Relaxed structures: Ca2AsH

Films of Ca2AsH with (100) faces were cut to different thicknesses. Each has the bulk's composition, and bare surfaces. Indices refer to the conventional cell of the ordered crystal (P4/nmm). The in-plane lattice was held at the bulk's, and all atoms relaxed.

Ca2AsH (P4/nmm), relaxed in r2SCAN+D3(BJ):
{"group": "P4/nmm", "origin": 2, "cell": {"a": 4.364, "c": 8.166}, "sites": [["As", "2c", 0.25, 0.25, 0.2764], ["Ca", "2a", 0.25, 0.75, 0], ["Ca", "2c", 0.25, 0.25, 0.6409], ["H", "2c", 0.25, 0.25, 0.9115]]}

The (100) surface of Ca2AsH (P4/nmm), 4.4 Å film, relaxed in HSE06:
8
Lattice="4.4153 0 0 0 8.2191 0 0 0 15.1783" pbc="T T F"
H 0 7.15 5.31
Ca 2.208 0.14 6.083
Ca 0 5.2 6.57
As 0 2.069 7.023
As 2.208 6.15 8.156
Ca 2.208 3.019 8.609
Ca 0 8.079 9.095
H 2.208 1.069 9.868

The (100) surface of Ca2AsH (P4/nmm), 4.4 Å film, relaxed in PBEsol:
8
Lattice="4.3565 0 0 0 8.1449 0 0 0 15.1783" pbc="T T F"
H 0 7.127 5.37
Ca 2.178 0.141 6.101
Ca 0 5.146 6.569
As 0 2.053 7.039
As 2.178 6.092 8.139
Ca 2.178 2.999 8.61
Ca 0 8.004 9.078
H 2.178 1.018 9.808

The (100) surface of Ca2AsH (P4/nmm), 4.4 Å film, relaxed in r2SCAN:
8
Lattice="4.4009 0 0 0 8.2152 0 0 0 15.1783" pbc="T T F"
H 0 7.15 5.308
Ca 2.2 0.146 6.081
Ca 0 5.191 6.561
As 0 2.066 7.04
As 2.2 6.149 8.138
Ca 2.2 3.024 8.617
Ca 0 8.069 9.097
H 2.2 1.065 9.871

The (100) surface of Ca2AsH (P4/nmm), 4.4 Å film, relaxed in r2SCAN+D3(BJ):
8
Lattice="4.3641 0 0 0 8.1654 0 0 0 15.1783" pbc="T T F"
H 0 7.106 5.294
Ca 2.182 0.149 6.075
Ca 0 5.149 6.548
As 0 2.056 7.04
As 2.182 6.11 8.138
Ca 2.182 3.016 8.631
Ca 0 8.017 9.104
H 2.182 1.059 9.885

The (100) surface of Ca2AsH (P4/nmm), 6.5 Å film, relaxed in HSE06:
12
Lattice="4.4153 0 0 0 8.2191 0 0 0 17.3566" pbc="T T F"
H 0 7.252 6.004
Ca 2.208 0.514 6.059
As 0 2.274 6.594
Ca 0 5.133 6.807
Ca 0 0.01 8.678
H 2.208 0.622 8.678
Ca 2.208 2.823 8.678
As 2.208 5.885 8.678
Ca 0 5.133 10.549
As 0 2.274 10.762
Ca 2.208 0.514 11.297
H 0 7.252 11.353

The (100) surface of Ca2AsH (P4/nmm), 6.5 Å film, relaxed in PBEsol:
12
Lattice="4.3565 0 0 0 8.1449 0 0 0 17.3566" pbc="T T F"
Ca 2.178 0.484 6.13
H 0 7.238 6.15
As 0 2.252 6.638
Ca 0 5.084 6.834
H 2.178 0.604 8.678
Ca 2.178 2.796 8.678
As 2.178 5.839 8.678
Ca 0 8.118 8.678
Ca 0 5.084 10.523
As 0 2.252 10.718
Ca 2.178 0.484 11.227
H 0 7.238 11.206

The (100) surface of Ca2AsH (P4/nmm), 6.5 Å film, relaxed in r2SCAN:
12
Lattice="4.4009 0 0 0 8.2152 0 0 0 17.3566" pbc="T T F"
H 0 7.257 6.025
Ca 2.2 0.515 6.068
As 0 2.275 6.61
Ca 0 5.13 6.81
H 2.2 0.623 8.678
Ca 2.2 2.822 8.678
As 2.2 5.872 8.678
Ca 0 8.212 8.678
Ca 0 5.13 10.547
As 0 2.275 10.747
Ca 2.2 0.515 11.288
H 0 7.257 11.331

The (100) surface of Ca2AsH (P4/nmm), 6.5 Å film, relaxed in r2SCAN+D3(BJ):
12
Lattice="4.3641 0 0 0 8.1654 0 0 0 17.3566" pbc="T T F"
H 0 7.209 5.992
Ca 2.182 0.496 6.063
As 0 2.263 6.612
Ca 0 5.103 6.805
Ca 0 0.003 8.678
H 2.182 0.622 8.678
Ca 2.182 2.808 8.678
As 2.182 5.852 8.678
Ca 0 5.103 10.551
As 0 2.263 10.744
Ca 2.182 0.496 11.293
H 0 7.209 11.365

The (100) surface of Ca2AsH (P4/nmm), 8.7 Å film, relaxed in HSE06:
16
Lattice="4.4153 0 0 0 8.2191 0 0 0 19.5349" pbc="T T F"
H 0 7.348 5.981
Ca 2.208 0.552 6.087
As 0 2.326 6.694
Ca 0 5.189 6.779
As 2.208 5.956 8.551
Ca 0 8.197 8.553
H 2.208 0.694 8.7
Ca 2.208 2.905 8.751
Ca 0 5.314 10.784
H 0 7.526 10.835
Ca 2.208 0.022 10.982
As 0 2.263 10.984
Ca 2.208 3.03 12.755
As 2.208 5.893 12.841
Ca 0 7.667 13.448
H 2.208 0.871 13.554

The (100) surface of Ca2AsH (P4/nmm), 8.7 Å film, relaxed in PBEsol:
16
Lattice="4.3565 0 0 0 8.1449 0 0 0 19.5349" pbc="T T F"
H 0 7.357 6.126
Ca 2.178 0.569 6.175
As 0 2.345 6.762
Ca 0 5.173 6.827
As 2.178 5.925 8.589
Ca 0 8.128 8.566
H 2.178 0.691 8.653
Ca 2.178 2.892 8.78
Ca 0 5.253 10.755
As 0 2.22 10.945
H 0 7.454 10.882
Ca 2.178 0.017 10.969
Ca 2.178 2.971 12.708
As 2.178 5.8 12.773
H 2.178 0.788 13.409
Ca 0 7.576 13.36

The (100) surface of Ca2AsH (P4/nmm), 8.7 Å film, relaxed in r2SCAN:
16
Lattice="4.4009 0 0 0 8.2152 0 0 0 19.5349" pbc="T T F"
H 0 7.367 6.018
Ca 2.2 0.574 6.105
As 0 2.342 6.715
Ca 0 5.197 6.789
As 2.2 5.949 8.564
Ca 0 8.19 8.554
H 2.2 0.697 8.681
Ca 2.2 2.908 8.759
Ca 0 5.307 10.776
H 0 7.518 10.854
Ca 2.2 0.025 10.981
As 0 2.266 10.971
Ca 2.2 3.018 12.746
As 2.2 5.873 12.82
Ca 0 7.641 13.43
H 2.2 0.848 13.517

The (100) surface of Ca2AsH (P4/nmm), 8.7 Å film, relaxed in r2SCAN+D3(BJ):
16
Lattice="4.3641 0 0 0 8.1654 0 0 0 19.5349" pbc="T T F"
H 0 7.308 5.981
Ca 2.182 0.543 6.104
As 0 2.319 6.726
Ca 0 5.159 6.78
As 2.182 5.916 8.56
Ca 0 8.138 8.564
H 2.182 0.691 8.699
Ca 2.182 2.889 8.765
Ca 0 5.276 10.77
H 0 7.475 10.836
Ca 2.182 0.027 10.971
As 0 2.25 10.974
Ca 2.182 3.006 12.755
As 2.182 5.847 12.809
Ca 0 7.622 13.431
H 2.182 0.857 13.554

The (100) surface of Ca2AsH (P4/nmm), 10.9 Å film, relaxed in HSE06:
20
Lattice="4.4153 0 0 0 8.2191 0 0 0 21.7132" pbc="T T F"
Ca 2.208 0.634 6.025
H 0 7.332 6.084
As 0 2.342 6.62
Ca 0 5.164 6.857
H 2.208 0.638 8.52
Ca 0 8.174 8.485
As 2.208 5.876 8.679
Ca 2.208 2.849 8.76
As 0 2.167 10.857
Ca 0 5.22 10.857
H 0 7.435 10.857
Ca 2.208 8.16 10.857
Ca 2.208 2.849 12.953
As 2.208 5.876 13.034
H 2.208 0.638 13.194
Ca 0 8.174 13.228
Ca 0 5.164 14.856
As 0 2.342 15.093
H 0 7.332 15.629
Ca 2.208 0.634 15.688

The (100) surface of Ca2AsH (P4/nmm), 10.9 Å film, relaxed in PBEsol:
20
Lattice="4.3565 0 0 0 8.1449 0 0 0 21.7132" pbc="T T F"
Ca 2.178 0.6 6.106
H 0 7.295 6.169
As 0 2.319 6.7
Ca 0 5.12 6.901
H 2.178 0.626 8.538
Ca 0 8.087 8.519
As 2.178 5.832 8.71
Ca 2.178 2.823 8.79
As 0 2.14 10.857
Ca 0 5.176 10.857
H 0 7.379 10.857
Ca 2.178 8.098 10.857
Ca 2.178 2.823 12.923
As 2.178 5.832 13.004
H 2.178 0.626 13.176
Ca 0 8.087 13.194
Ca 0 5.12 14.812
As 0 2.319 15.013
H 0 7.295 15.545
Ca 2.178 0.6 15.608

The (100) surface of Ca2AsH (P4/nmm), 10.9 Å film, relaxed in r2SCAN:
20
Lattice="4.4009 0 0 0 8.2152 0 0 0 21.7132" pbc="T T F"
Ca 2.2 0.637 6.038
H 0 7.335 6.1
As 0 2.345 6.643
Ca 0 5.163 6.864
H 2.2 0.637 8.52
Ca 0 8.162 8.491
As 2.2 5.865 8.688
Ca 2.2 2.847 8.767
As 0 2.167 10.857
Ca 0 5.218 10.857
H 0 7.431 10.857
Ca 2.2 8.157 10.857
Ca 2.2 2.847 12.946
As 2.2 5.865 13.026
H 2.2 0.637 13.193
Ca 0 8.162 13.223
Ca 0 5.163 14.849
As 0 2.345 15.071
H 0 7.335 15.614
Ca 2.2 0.637 15.675

The (100) surface of Ca2AsH (P4/nmm), 10.9 Å film, relaxed in r2SCAN+D3(BJ):
20
Lattice="4.3641 0 0 0 8.1654 0 0 0 21.7132" pbc="T T F"
Ca 2.182 0.61 6.057
H 0 7.29 6.099
As 0 2.328 6.662
Ca 0 5.133 6.87
H 2.182 0.635 8.541
Ca 0 8.111 8.509
As 2.182 5.837 8.697
Ca 2.182 2.834 8.776
As 0 2.162 10.857
Ca 0 5.189 10.857
H 0 7.391 10.857
Ca 2.182 8.119 10.857
Ca 2.182 2.834 12.937
As 2.182 5.837 13.016
H 2.182 0.635 13.173
Ca 0 8.111 13.204
Ca 0 5.133 14.843
As 0 2.328 15.051
H 0 7.29 15.614
Ca 2.182 0.61 15.657
